Crystal record: InAlO3 (Cm)

This crystal was modelled from InGaO3 (Cm; itself made from Ga2O3 by substitution) by replacing Ga by Al.

The geometry is from PBEsol (our DFT code, 420 eV cutoff) under symmetry constraints. Single-point runs followed with the hybrid HSE06@PBE (GPAW). Values from the machine-learned potential MACE-MPA-0+D3(BJ) follow a separate relaxation.

Computing times, on virtual CPUs of a shared Intel Xeon (Granite Rapids) server
Method | k-points | One run
PBEsol (our DFT code) | 9×9×4 | 97 s on 1 CPU
r2SCAN (our DFT code) | 9×9×4 | 5.9 min on 2 CPUs
HSE06@PBE (GPAW) | 5×5×3 | not given
MACE-MPA-0+D3(BJ) | n/a | under 1 s on 1 CPU
One run is the wall time to compute the 10-atom cell from scratch, at fixed geometry with those k-points, plus any analysis of its bands, orbitals and charges, which differs between methods.

The crystal is monoclinic (Cm). Its primitive cell in POSCAR format:
InAlO3
1.0
-1.5494 6.0029 0.0459
1.5494 6.0029 0.0459
0 -1.7996 -6.1368
O Al In
6 2 2
Direct
0.4811 0.4811 0.2417
0.5227 0.5227 0.7622
0.1673 0.1673 0.5283
0.8243 0.8243 0.4043
0.8107 0.8107 0.9082
0.1534 0.1534 0.1538
0.6483 0.6483 0.3153
0.9016 0.9016 0.1961
0.351 0.351 0.6566
0.1396 0.1396 0.8336

In has 6 O at 1.98 to 2.51 Å.

At 0 K, PBEsol finds no imaginary vibration at the zone centre.

Band gap (eV): PBEsol gives 1.77, HSE06@PBE gives 3.40
Formation energy (eV/atom): PBEsol gives −2.215, MACE-MPA-0+D3(BJ) gives −2.371
Volume per atom (Å³): PBEsol gives 11.39, MACE-MPA-0+D3(BJ) gives 11.50
Bulk modulus (GPa): PBEsol gives 174, MACE-MPA-0+D3(BJ) gives 166
Harmonic-mean electron mass (m_e): PBEsol gives 0.264

In PBEsol the valence edge is mainly O p; the conduction edge is mainly In s and O s.